Relaxed structures: HfSSe

One point defect at a time was put into a sheet of HfSSe: S vacancy; Hf vacancy (next to 2 S and 4 Se); Se-on-Hf antisite (next to 2 S and 4 Se). The perfect cell has 36 atoms. Its lattice was held, and the atoms relaxed.

A sheet of HfSSe, relaxed in r2SCAN:
36
Lattice="6.4193 11.1343 0 -12.8386 0 0 0 0 16.2574" pbc="T T F"
Se -10.692 0 6.533
Se -4.273 0 6.533
Se -10.692 3.711 6.533
Se -4.273 3.711 6.533
Se -4.273 7.423 6.533
Se 2.146 7.423 6.533
S -7.495 1.856 6.74
S -1.076 1.856 6.74
S -7.495 5.567 6.74
S -1.076 5.567 6.74
S -1.076 9.279 6.74
S 5.344 9.279 6.74
Hf -6.419 0 8.129
Hf 0 0 8.129
Hf -9.629 1.856 8.129
Hf -3.21 1.856 8.129
Hf -6.419 3.711 8.129
Hf 0 3.711 8.129
Hf -3.21 5.567 8.129
Hf 3.21 5.567 8.129
Hf -6.419 7.423 8.129
Hf 0 7.423 8.129
Hf -3.21 9.279 8.129
Hf 3.21 9.279 8.129
S -11.763 1.856 9.517
S -5.344 1.856 9.517
S -5.344 5.567 9.517
S 1.076 5.567 9.517
S -5.344 9.279 9.517
S 1.076 9.279 9.517
Se -8.566 0 9.724
Se -2.146 0 9.724
Se -8.566 3.711 9.724
Se -2.146 3.711 9.724
Se -2.146 7.423 9.724
Se 4.273 7.423 9.724

A neutral S vacancy in a sheet of HfSSe, 36-atom cell, relaxed in r2SCAN:
35
Lattice="6.4193 11.1343 0 -12.8386 0 0 0 0 16.2574" pbc="T T F"
Se -4.296 7.431 6.54
Se 2.124 7.414 6.54
Se -10.738 0.065 6.594
S -7.318 1.856 6.619
Se 2.101 3.647 6.594
Se -4.238 3.715 6.566
S -1.16 5.726 6.635
S -7.579 9.12 6.635
Se 2.181 11.131 6.566
S -7.492 5.534 6.761
S -1.073 9.312 6.761
S -0.972 1.856 6.852
Hf -9.298 1.856 7.906
Hf -0.17 4.006 7.922
Hf 6.249 10.84 7.922
Hf 3.189 5.546 8.143
Hf -3.23 9.299 8.143
Hf -3.166 1.856 8.186
Hf -6.319 3.735 8.175
Hf -3.271 5.651 8.179
Hf -6.447 7.331 8.174
Hf -0.027 7.515 8.174
Hf 3.148 9.195 8.179
Hf 0.101 11.111 8.175
S 1.01 5.534 9.49
S -5.409 9.312 9.49
S -5.297 1.856 9.569
S -5.357 5.558 9.615
S 1.062 9.288 9.615
Se -8.594 0.082 9.691
Se -8.594 3.63 9.691
Se -2.065 3.755 9.717
Se 4.354 11.09 9.717
Se 4.242 7.366 9.78
Se -2.177 7.48 9.78

A neutral S vacancy in a sheet of HfSSe, 36-atom cell, relaxed in PBEsol:
35
Lattice="6.3176 10.9668 0 -12.6351 0 0 0 0 16.2574" pbc="T T F"
Se -4.228 7.316 6.527
Se 2.09 7.306 6.527
Se -10.566 0.059 6.558
S -7.192 1.828 6.609
Se 2.07 3.597 6.558
Se -4.173 3.661 6.554
S -1.144 5.647 6.625
S -7.461 8.975 6.625
Se 2.145 10.962 6.554
S -7.37 5.451 6.742
S -1.053 9.172 6.742
S -0.959 1.828 6.816
Hf -9.159 1.828 7.904
Hf -0.16 3.942 7.922
Hf -6.478 10.681 7.922
Hf 3.137 5.459 8.138
Hf -3.181 9.164 8.138
Hf -3.11 1.828 8.18
Hf -6.219 3.676 8.181
Hf -3.219 5.569 8.185
Hf -6.349 7.22 8.182
Hf -0.032 7.403 8.182
Hf 3.098 9.053 8.185
Hf 0.098 10.946 8.181
S 0.992 5.446 9.509
S -5.326 9.176 9.509
S -5.209 1.828 9.592
S -5.273 5.476 9.639
S 1.044 9.146 9.639
Se -8.46 0.085 9.705
Se -8.46 3.571 9.705
Se -2.028 3.699 9.729
Se 4.29 10.923 9.729
Se 4.172 7.25 9.801
Se -2.146 7.372 9.801

A neutral Hf vacancy (next to 2 S and 4 Se) in a sheet of HfSSe, 36-atom cell, relaxed in r2SCAN:
35
Lattice="6.4193 11.1343 0 -12.8386 0 0 0 0 16.2574" pbc="T T F"
S -7.215 1.856 6.192
Se -4.089 0.016 6.397
Se -4.089 3.696 6.397
Se -4.301 7.368 6.481
Se 2.119 7.478 6.481
S -7.557 5.729 6.61
S -1.137 9.117 6.61
S -0.975 5.405 6.918
S 5.444 9.441 6.918
S -0.878 1.856 7.029
Se -10.376 0.217 7.181
Se -10.376 3.494 7.181
Hf -6.465 0.062 7.642
Hf -6.465 3.65 7.642
Hf -3.21 1.856 8.129
Hf -3.21 5.466 8.129
Hf 3.21 5.834 8.129
Hf -6.419 7.423 8.129
Hf 0 7.423 8.129
Hf -3.21 9.012 8.129
Hf 3.21 9.379 8.129
Hf -12.793 0.062 8.616
Hf 0.046 3.65 8.616
Se -8.882 0.217 9.076
Se -8.882 3.494 9.076
S -5.541 1.856 9.228
S -5.444 5.405 9.34
S 0.975 9.441 9.34
S 1.137 5.729 9.647
S -5.282 9.117 9.647
Se -2.119 7.368 9.777
Se 4.301 7.478 9.777
Se -2.331 0.016 9.86
Se -2.331 3.696 9.86
S 0.796 1.856 10.065

A neutral Hf vacancy (next to 2 S and 4 Se) in a sheet of HfSSe, 36-atom cell, relaxed in PBEsol:
35
Lattice="6.3176 10.9668 0 -12.6351 0 0 0 0 16.2574" pbc="T T F"
S -7.127 1.828 6.19
Se -4.017 0.021 6.378
Se -4.017 3.634 6.378
Se -4.235 7.246 6.465
Se 2.083 7.377 6.465
S -7.444 5.654 6.59
S -1.126 8.968 6.59
S -0.95 5.309 6.903
S -7.267 9.313 6.903
S -0.853 1.828 7.019
Se -10.212 0.23 7.176
Se -10.212 3.426 7.176
Hf -6.367 0.05 7.642
Hf -6.367 3.606 7.642
Hf -3.159 1.828 8.129
Hf -3.159 5.375 8.129
Hf 3.159 5.757 8.129
Hf -6.318 7.311 8.129
Hf 0 7.311 8.129
Hf -3.159 8.865 8.129
Hf 3.159 9.247 8.129
Hf -12.586 0.05 8.616
Hf 0.049 3.606 8.616
Se -8.74 0.23 9.081
Se -8.74 3.426 9.081
S -5.464 1.828 9.238
S -5.368 5.309 9.355
S 0.95 9.313 9.355
S 1.126 5.654 9.667
S -5.192 8.968 9.667
Se -2.083 7.246 9.792
Se 4.235 7.377 9.792
Se -2.301 0.021 9.879
Se -2.301 3.634 9.879
S 0.81 1.828 10.067

A neutral Se-on-Hf antisite (next to 2 S and 4 Se) in a sheet of HfSSe, 36-atom cell, relaxed in r2SCAN:
36
Lattice="6.4193 11.1343 0 -12.8386 0 0 0 0 16.2574" pbc="T T F"
Se -4.272 0 6.529
Se -4.272 3.711 6.529
Se -4.276 7.421 6.526
Se 2.143 7.424 6.526
Se -10.676 0.018 6.56
Se -10.676 3.693 6.56
S -1.082 1.856 6.739
S -7.492 5.573 6.74
S -1.078 5.57 6.736
S -1.073 9.273 6.74
S 5.342 9.275 6.736
S -7.522 1.856 6.772
Se -9.629 1.856 8.129
Hf -3.21 1.856 8.129
Hf -6.415 3.714 8.129
Hf -0.005 3.714 8.128
Hf -3.21 5.565 8.129
Hf 3.21 5.584 8.129
Hf -6.419 7.423 8.129
Hf 0 7.423 8.129
Hf -3.21 9.262 8.129
Hf 3.21 9.281 8.129
Hf 0.005 11.131 8.129
Hf 6.415 11.131 8.128
S -11.736 1.856 9.486
S -5.337 1.856 9.518
S -5.342 5.57 9.522
S 1.073 5.573 9.517
S -5.346 9.273 9.517
S 1.078 9.275 9.522
Se -8.582 0.018 9.698
Se -2.147 0 9.728
Se -8.582 3.693 9.698
Se -2.147 3.711 9.728
Se -2.143 7.421 9.731
Se 4.276 7.424 9.731

A neutral Se-on-Hf antisite (next to 2 S and 4 Se) in a sheet of HfSSe, 36-atom cell, relaxed in PBEsol:
36
Lattice="6.3176 10.9668 0 -12.6351 0 0 0 0 16.2574" pbc="T T F"
Se -4.203 0 6.512
Se -4.203 3.655 6.512
Se -4.21 7.307 6.508
Se 2.108 7.315 6.508
Se -10.504 0.02 6.554
Se -10.504 3.636 6.554
S -1.065 1.828 6.722
S -7.371 5.49 6.723
S -1.06 5.488 6.717
S -1.053 9.132 6.723
S 5.257 9.134 6.717
S -7.406 1.828 6.765
Se -9.476 1.828 8.129
Hf -3.159 1.828 8.129
Hf -6.308 3.662 8.13
Hf -0.01 3.662 8.128
Hf -3.159 5.48 8.129
Hf 3.159 5.509 8.129
Hf -6.318 7.311 8.129
Hf 0 7.311 8.129
Hf -3.159 9.114 8.129
Hf 3.159 9.143 8.129
Hf 0.01 10.96 8.13
Hf 6.308 10.96 8.128
S -11.547 1.828 9.493
S -5.252 1.828 9.535
S -5.257 5.488 9.541
S 1.053 5.49 9.534
S -5.264 9.132 9.534
S 1.06 9.134 9.541
Se -8.449 0.02 9.703
Se -2.114 0 9.746
Se -8.449 3.636 9.703
Se -2.114 3.655 9.746
Se -2.108 7.307 9.749
Se 4.21 7.315 9.749
